Relaxed structures: Ca3V2O8

In Ca3V2O8, one V atom in 8 was replaced by Mg, Sb or Au. All runs used one cell of 52 atoms, in which the atoms and the lattice relaxed.

Mg substituting for V in Ca3V2O8 (C2/m), 1 in 8, spin-polarized, relaxed in HSE06:
52
Lattice="-2.9683 5.4621 5.9922 -2.9683 -5.4621 5.9922 10.4156 0 0.7525" pbc="T T T"
Ca 0.597 0 0.321
O 6.792 0 1.013
Mg 3.484 0 1.533
O 9.356 -1.329 2.41
O 1.734 0 2.355
O 9.356 1.329 2.41
Ca 7.493 0 3.165
Ca -0.039 0 3.669
Ca 5.166 -2.964 3.998
Ca 5.166 2.964 3.998
O 0.355 -2.878 4.126
O 0.355 2.878 4.126
O -1.926 -1.352 4.404
O -1.926 1.352 4.404
O 3.389 -1.399 4.534
O 3.389 1.399 4.534
O 5.78 0 4.742
V -1.202 -2.845 4.831
V -1.202 2.845 4.831
V 4.121 0 5.156
O 0.686 0 5.82
O 5.366 -2.69 6.254
O 5.366 2.69 6.254
O -1.185 -3.064 6.501
Ca 2.745 -2.462 6.548
Ca 2.745 2.462 6.548
O -1.185 3.064 6.501
Ca 7.429 0 6.681
O 3.818 0 6.824
V 0.43 0 7.456
O -1.239 0 7.822
V 5.63 -2.704 7.901
V 5.63 2.704 7.901
O 1.627 -3.896 7.978
O 1.627 3.896 7.978
O 1.131 -1.45 8.074
O 1.131 1.45 8.074
O 6.485 -1.309 8.344
O 6.485 1.309 8.344
O 4.059 -2.54 8.601
O 4.059 2.54 8.601
Ca -0.816 -2.947 8.765
Ca -0.816 2.947 8.765
Ca 4.446 0 9.18
Ca -2.936 0 9.398
O -5.06 -1.318 10.213
O -5.06 1.318 10.213
O 2.451 0 10.561
O 0.119 -1.416 10.769
O 0.119 1.416 10.769
V 0.882 0 11.308
O -2.922 0 11.641

Mg substituting for V in Ca3V2O8 (C2/m), 1 in 8, spin-polarized, relaxed in PBEsol:
52
Lattice="-2.9539 5.401 6.0031 -2.9539 -5.401 6.0031 10.2851 0 0.7133" pbc="T T T"
Ca 0.603 0 0.283
O 6.634 0 0.908
Mg 3.483 0 1.456
O 9.314 -1.268 2.399
O 1.738 0 2.378
O 9.314 1.268 2.399
Ca 7.323 0 3.09
Ca -0.095 0 3.625
Ca 5.101 -2.847 3.983
Ca 5.101 2.847 3.983
O 0.343 -2.874 4.096
O 0.343 2.874 4.096
O -1.944 -1.327 4.393
O -1.944 1.327 4.393
O 3.25 -1.403 4.653
O 5.673 0 4.709
O 3.25 1.403 4.653
V -1.215 -2.83 4.818
V -1.215 2.83 4.818
V 4.014 0 5.238
O 0.629 0 5.755
O 5.269 -2.71 6.243
O 5.269 2.71 6.243
O -1.217 -3.066 6.509
O -1.217 3.066 6.509
Ca 2.743 -2.643 6.585
Ca 7.274 0 6.636
Ca 2.743 2.643 6.585
O 3.832 0 6.928
V 0.453 0 7.403
O -1.213 0 7.799
V 5.571 -2.712 7.903
V 5.571 2.712 7.903
O 1.218 -1.438 8.033
O 1.218 1.438 8.033
O 1.393 -3.745 8.097
O 1.393 3.745 8.097
O 6.395 -1.288 8.35
O 6.395 1.288 8.35
O 3.995 -2.673 8.62
O 3.995 2.673 8.62
Ca -0.782 -2.998 8.768
Ca -0.782 2.998 8.768
Ca 4.37 0 9.168
Ca -2.855 0 9.423
O 2.415 0 10.498
O 0.058 -1.41 10.638
O 0.058 1.41 10.638
O 5.181 -1.298 10.914
O 5.181 1.298 10.914
V 0.832 0 11.2
O -3.03 0 11.633

Mg substituting for V in Ca3V2O8 (C2/m), 1 in 8, spin-polarized, relaxed in r2SCAN:
52
Lattice="-2.9981 5.4397 6.0399 -2.9981 -5.4397 6.0399 10.266 0 0.6325" pbc="T T T"
Ca 0.558 0 0.301
O 6.633 0 0.926
Mg 3.447 0 1.518
O 9.23 -1.304 2.343
O 1.693 0 2.337
O 9.23 1.304 2.343
Ca 7.311 0 3.083
Ca -0.071 0 3.664
Ca 5.096 -2.922 3.955
Ca 5.096 2.922 3.955
O 0.324 -2.855 4.177
O 0.324 2.855 4.177
O -1.987 -1.335 4.404
O -1.987 1.335 4.404
O 3.266 -1.409 4.477
O 3.266 1.409 4.477
O 5.658 0 4.715
V -1.262 -2.83 4.851
V -1.262 2.83 4.851
V 3.985 0 5.116
O 0.641 0 5.827
O 5.224 -2.681 6.202
O 5.224 2.681 6.202
O -1.287 -3.043 6.537
Ca 2.585 -2.464 6.502
Ca 2.585 2.464 6.502
O -1.287 3.043 6.537
Ca 7.265 0 6.623
O 3.658 0 6.794
V 0.369 0 7.477
O -1.309 0 7.842
V 5.487 -2.693 7.865
V 5.487 2.693 7.865
O 1.576 -3.902 7.995
O 1.576 3.902 7.995
O 1.059 -1.46 8.105
O 1.059 1.46 8.105
O 6.353 -1.299 8.322
O 6.353 1.299 8.322
O 3.912 -2.513 8.561
O 3.912 2.513 8.561
Ca -0.925 -2.925 8.782
Ca -0.925 2.925 8.782
Ca 4.266 0 9.112
Ca -2.951 0 9.496
O 2.306 0 10.577
O -0.052 -1.411 10.723
O -0.052 1.411 10.723
O 5.117 -1.308 10.897
O 5.117 1.308 10.897
V 0.715 0 11.289
O -3.061 0 11.729

Sb substituting for V in Ca3V2O8 (C2/m), 1 in 8, relaxed in HSE06:
52
Lattice="-3.0216 5.5647 6.0439 -3.0216 -5.5647 6.0439 10.0585 0 0.4933" pbc="T T T"
Ca 9.976 0 0.489
O 6.633 0 0.756
Sb 3.33 0 1.403
O 1.532 0 1.94
O 4.109 -1.582 2.006
O 4.109 1.582 2.006
O 9.014 -1.351 2.234
O 9.014 1.351 2.234
Ca 7.107 0 2.962
Ca -0.047 0 3.614
Ca 4.984 -2.811 3.856
Ca 4.984 2.811 3.856
O 0.332 -2.738 4.282
O 0.332 2.738 4.282
O -2.063 -1.354 4.352
O -2.063 1.354 4.352
O 2.977 -1.413 4.517
O 5.374 0 4.542
O 2.977 1.413 4.517
V -1.285 -2.787 4.866
V -1.285 2.787 4.866
V 3.74 0 5.088
O 0.424 0 5.811
O 5.353 -2.753 6.072
O 5.353 2.753 6.072
Ca 2.023 -2.688 6.281
Ca 2.023 2.688 6.281
O -1.288 -2.826 6.527
Ca 6.98 0 6.518
O -1.288 2.826 6.527
O 3.667 0 6.748
V 0.296 0 7.47
V 5.292 -2.756 7.73
V 5.292 2.756 7.73
O -1.345 0 8.012
O 1.061 -1.396 8.053
O 1.061 1.396 8.053
O 3.667 -2.672 8.283
O 6.093 -1.349 8.273
O 6.093 1.349 8.273
O 3.667 2.672 8.283
Ca -0.968 -2.681 8.752
Ca -0.968 2.681 8.752
Ca 4.018 0 8.978
Ca -3.123 0 9.6
O -5.081 -1.356 10.357
O -5.081 1.356 10.357
O -0.022 -1.449 10.616
O -0.022 1.449 10.616
O 2.332 0 10.661
V 0.683 0 11.184
O -2.496 0 11.671

Sb substituting for V in Ca3V2O8 (C2/m), 1 in 8, relaxed in PBEsol:
52
Lattice="-3.0171 5.5238 6.054 -3.0171 -5.5238 6.054 9.9254 0 0.4349" pbc="T T T"
O 6.575 0 0.729
Sb 3.297 0 1.387
O 1.478 0 1.909
O 4.084 -1.595 1.993
O 4.084 1.595 1.993
O 8.905 -1.325 2.218
O 8.905 1.325 2.218
Ca 6.98 0 2.924
Ca -0.052 0 3.614
Ca 4.914 -2.804 3.836
Ca 4.914 2.804 3.836
O 0.317 -2.711 4.275
O -2.093 -1.327 4.339
O -2.093 1.327 4.339
O 0.317 2.711 4.275
O 2.886 -1.418 4.451
O 5.292 0 4.517
O 2.886 1.418 4.451
V -1.309 -2.767 4.858
V -1.309 2.767 4.858
V 3.645 0 5.042
O 0.423 0 5.794
O 5.271 -2.742 6.03
O 5.271 2.742 6.03
Ca 1.946 -2.638 6.252
Ca 1.946 2.638 6.252
O -1.309 -2.802 6.535
Ca 6.853 0 6.476
O -1.309 2.802 6.535
O 3.541 0 6.718
V 0.255 0 7.469
V 5.19 -2.736 7.704
V 5.19 2.736 7.704
O -1.397 0 8.001
O 1.019 -1.398 8.073
O 1.019 1.398 8.073
O 3.558 -2.629 8.25
O 5.998 -1.324 8.252
O 5.998 1.324 8.252
O 3.558 2.629 8.25
Ca -1.02 -2.667 8.741
Ca -1.02 2.667 8.741
Ca 3.897 0 8.93
Ca -3.129 0 9.618
O -5.102 -1.326 10.354
O -5.102 1.326 10.354
O -0.111 -1.461 10.591
O 2.244 0 10.612
O -0.111 1.461 10.591
V 0.592 0 11.16
O -2.471 0 11.665
Ca 3.769 0 12.534

Sb substituting for V in Ca3V2O8 (C2/m), 1 in 8, relaxed in r2SCAN:
52
Lattice="-3.0423 5.5453 6.1046 -3.0423 -5.5453 6.1046 9.9204 0 0.3947" pbc="T T T"
Ca 9.804 0 0.389
O 6.569 0 0.687
Sb 3.296 0 1.391
O 1.49 0 1.922
O 4.086 -1.582 1.998
O 4.086 1.582 1.998
O 8.906 -1.335 2.197
O 8.906 1.335 2.197
Ca 6.951 0 2.902
Ca -0.05 0 3.642
Ca 4.914 -2.812 3.843
Ca 4.914 2.812 3.843
O 0.283 -2.727 4.303
O 0.283 2.727 4.303
O -2.124 -1.341 4.371
O -2.124 1.341 4.371
O 2.85 -1.418 4.47
O 5.254 0 4.519
O 2.85 1.418 4.47
V -1.341 -2.78 4.889
V -1.341 2.78 4.889
V 3.612 0 5.055
O 0.39 0 5.845
O 5.247 -2.757 6.057
O 5.247 2.757 6.057
Ca 1.914 -2.663 6.284
Ca 1.914 2.663 6.284
Ca 6.82 0 6.486
O -1.333 -2.82 6.567
O -1.333 2.82 6.567
O 3.53 0 6.732
V 0.235 0 7.52
V 5.168 -2.749 7.732
V 5.168 2.749 7.732
O 0.998 -1.399 8.12
O -1.416 0 8.054
O 0.998 1.399 8.12
O 3.536 -2.647 8.279
O 5.977 -1.339 8.281
O 5.977 1.339 8.281
O 3.536 2.647 8.279
Ca -1.074 -2.682 8.792
Ca -1.074 2.682 8.792
Ca 3.838 0 8.963
Ca -3.153 0 9.695
O -5.16 -1.339 10.432
O -5.16 1.339 10.432
O -0.17 -1.457 10.649
O -0.17 1.457 10.649
O 2.185 0 10.671
V 0.535 0 11.219
O -2.553 0 11.774

Au substituting for V in Ca3V2O8 (C2/m), 1 in 8, spin-polarized, relaxed in HSE06:
52
Lattice="-3.0572 5.5786 6.187 -3.0572 -5.5786 6.187 9.6893 0 0.2584" pbc="T T T"
O 6.828 0 0.363
Au 3.119 0 1.371
O -0.695 -1.374 1.832
O -0.695 1.374 1.832
Ca 6.776 0 2.65
O 1.716 0 2.7
Ca 4.687 -2.727 3.709
Ca 4.687 2.727 3.709
Ca -0.236 0 3.827
O 4.867 0 3.826
O 7.438 -1.355 4.515
O 7.438 1.355 4.515
O 0.12 -2.736 4.591
O 0.12 2.736 4.591
O 2.715 -1.44 4.687
O 2.715 1.44 4.687
V 3.576 0 4.948
V -1.541 -2.691 5.035
V -1.541 2.691 5.035
O 5.112 -2.859 6.048
O -0.098 0 5.998
O 5.112 2.859 6.048
Ca 1.837 -2.978 6.26
Ca 1.837 2.978 6.26
Ca -2.824 0 6.459
O 4.188 0 6.508
O -1.748 -2.37 6.654
O -1.748 2.37 6.654
V 0.254 0 7.616
V 5.051 -2.841 7.713
V 5.051 2.841 7.713
O 0.352 -3.721 7.921
O 0.352 3.721 7.921
O 1.286 -1.317 7.968
O 1.286 1.317 7.968
O 3.414 -3.05 8.206
O -3.983 -1.421 8.162
O -3.983 1.421 8.162
O 3.414 3.05 8.206
O -1.299 0 8.387
Ca 3.399 0 8.61
Ca -1.571 -2.789 8.873
Ca -1.571 2.789 8.873
Ca -3.321 0 10.111
O 1.966 0 10.441
O -0.268 -1.489 10.546
O -0.268 1.489 10.546
O -5.213 -1.353 10.799
O -5.213 1.353 10.799
V 0.387 0 11.082
O -2.023 0 12.104
Ca 3.138 0 12.445

Au substituting for V in Ca3V2O8 (C2/m), 1 in 8, spin-polarized, relaxed in PBEsol:
52
Lattice="-3.0452 5.5368 6.1603 -3.0452 -5.5368 6.1603 9.5854 0 0.2246" pbc="T T T"
O 6.744 0 0.351
Au 3.111 0 1.374
O -0.678 -1.348 1.846
O -0.678 1.348 1.846
Ca 6.701 0 2.609
O 1.71 0 2.684
Ca 4.631 -2.711 3.66
Ca 4.631 2.711 3.66
Ca -0.205 0 3.804
O 4.804 0 3.783
O 7.325 -1.327 4.453
O 7.325 1.327 4.453
O 0.112 -2.73 4.578
O 0.112 2.73 4.578
O 2.646 -1.46 4.657
O 2.646 1.46 4.657
V 3.505 0 4.909
V -1.563 -2.687 4.997
V -1.563 2.687 4.997
O 5.03 -2.863 5.962
O -0.184 0 5.967
O 5.03 2.863 5.962
Ca 1.818 -2.959 6.233
Ca 1.818 2.959 6.233
Ca -2.782 0 6.412
O 4.125 0 6.479
O -1.794 -2.392 6.636
O -1.794 2.392 6.636
V 4.983 -2.818 7.645
V 0.217 0 7.591
V 4.983 2.818 7.645
O 0.346 -3.66 7.895
O 1.266 -1.323 7.926
O 1.266 1.323 7.926
O 0.346 3.66 7.895
O -3.95 -1.387 8.133
O -3.95 1.387 8.133
O 3.344 -3.036 8.154
O 3.344 3.036 8.154
O -1.344 0 8.364
Ca 3.427 0 8.62
Ca -1.596 -2.86 8.834
Ca -1.596 2.86 8.834
Ca -3.254 0 10.017
O 1.91 0 10.355
O -0.342 -1.493 10.459
O -0.342 1.493 10.459
O -5.228 -1.317 10.675
O -5.228 1.317 10.675
V 0.326 0 10.998
O -2.014 0 12.04
Ca 3.068 0 12.361

Au substituting for V in Ca3V2O8 (C2/m), 1 in 8, spin-polarized, relaxed in r2SCAN:
52
Lattice="-3.0731 5.5558 6.1992 -3.0731 -5.5558 6.1992 9.6316 0 0.2054" pbc="T T T"
O 6.794 0 0.336
Au 3.108 0 1.365
O -0.681 -1.361 1.858
O -0.681 1.361 1.858
Ca 6.714 0 2.61
O 1.697 0 2.674
Ca 4.659 -2.725 3.677
Ca 4.659 2.725 3.677
Ca -0.223 0 3.831
O 4.808 0 3.809
O 7.349 -1.341 4.463
O 7.349 1.341 4.463
O 0.093 -2.751 4.594
O 0.093 2.751 4.594
O 2.635 -1.448 4.673
O 2.635 1.448 4.673
V 3.506 0 4.937
V -1.581 -2.702 5.02
V -1.581 2.702 5.02
O 5.044 -2.867 5.995
O -0.198 0 6
O 5.044 2.867 5.995
Ca 1.808 -2.97 6.258
Ca 1.808 2.97 6.258
Ca -2.828 0 6.444
O 4.117 0 6.511
O -1.806 -2.415 6.658
O -1.806 2.415 6.658
V 0.202 0 7.624
V 4.993 -2.828 7.677
V 4.993 2.828 7.677
O 0.334 -3.683 7.937
O 0.334 3.683 7.937
O 1.243 -1.325 7.963
O 1.243 1.325 7.963
O 3.353 -3.044 8.186
O -3.978 -1.401 8.182
O -3.978 1.401 8.182
O 3.353 3.044 8.186
O -1.359 0 8.402
Ca 3.434 0 8.675
Ca -1.621 -2.844 8.88
Ca -1.621 2.844 8.88
Ca -3.272 0 10.087
O 1.892 0 10.414
O -0.356 -1.492 10.525
O -0.356 1.492 10.525
O -5.282 -1.327 10.734
O -5.282 1.327 10.734
V 0.311 0 11.064
O -2.047 0 12.121
Ca 3.067 0 12.426
